Relaxed structures: Li2CdZnF6

A uniaxial stress strained Li2CdZnF6 along [11-20]. Positive strain is tensile. The atoms and the rest of the lattice relaxed, so that the only stress is the imposed one.

Li2CdZnF6 (R3), +0.8% uniaxial strain along [11-20], relaxed in PBEsol (VASP):
10
Lattice="2.6264 -4.6767 -1.5025 -0.007 -4.6827 3.0114 -2.6444 -4.6861 -1.5048" pbc="T T T"
F -0.948 -7.98 -1.778
F 0.802 -5.56 -1.453
Li -0.018 -11.128 -0.002
Cd -0.007 -7.147 0.005
F -1.689 -5.57 0.036
Li -0.004 -4.165 -0.005
Zn -0.003 -0.02 0.003
F 2.012 -7.973 0.097
F 0.859 -5.57 1.427
F -1.117 -7.981 1.69

Li2CdZnF6 (R3), +1.6% uniaxial strain along [11-20], relaxed in PBEsol (VASP):
10
Lattice="2.6413 -4.6616 -1.4974 -0.0124 -4.6715 3.0038 -2.6713 -4.6775 -1.5005" pbc="T T T"
F -0.963 -7.963 -1.768
Zn 2.635 -4.684 -1.492
F 0.805 -5.541 -1.447
Li -0.031 -11.099 -0.005
Cd -0.011 -7.13 0.009
F -1.709 -5.563 0.035
Li -0.005 -4.147 -0.01
F 2.013 -7.95 0.098
F 0.859 -5.557 1.425
F -1.142 -7.963 1.684

Li2CdZnF6 (R3), +2.4% uniaxial strain along [11-20], relaxed in PBEsol (VASP):
10
Lattice="2.6595 -4.6506 -1.4984 -0.0176 -4.6593 2.9925 -2.6949 -4.6708 -1.4986" pbc="T T T"
F -0.971 -7.949 -1.765
Zn 2.65 -4.675 -1.491
F 0.811 -5.526 -1.448
Li -0.039 -11.074 -0.017
Cd -0.013 -7.115 0.01
F -1.726 -5.562 0.027
Li -0.003 -4.13 -0.016
F 2.016 -7.931 0.09
F 0.86 -5.542 1.418
F -1.163 -7.948 1.672

Li2CdZnF6 (R3), +2.4% uniaxial strain along [11-20], other dimensions held, relaxed in PBEsol (VASP):
10
Lattice="2.6772 -4.6917 -1.5095 0 -4.6917 3.0189 -2.6772 -4.6917 -1.5095" pbc="T T T"
F -0.929 -8.008 -1.771
F 0.841 -5.578 -1.457
Zn 2.671 -4.709 -1.503
Li 0 -11.137 -0.012
Cd 0.011 -7.148 0.009
F -1.708 -5.597 0.018
Li 0.006 -4.144 -0.009
F 2.033 -8.002 0.101
F 0.874 -5.586 1.439
F -1.123 -8.006 1.676
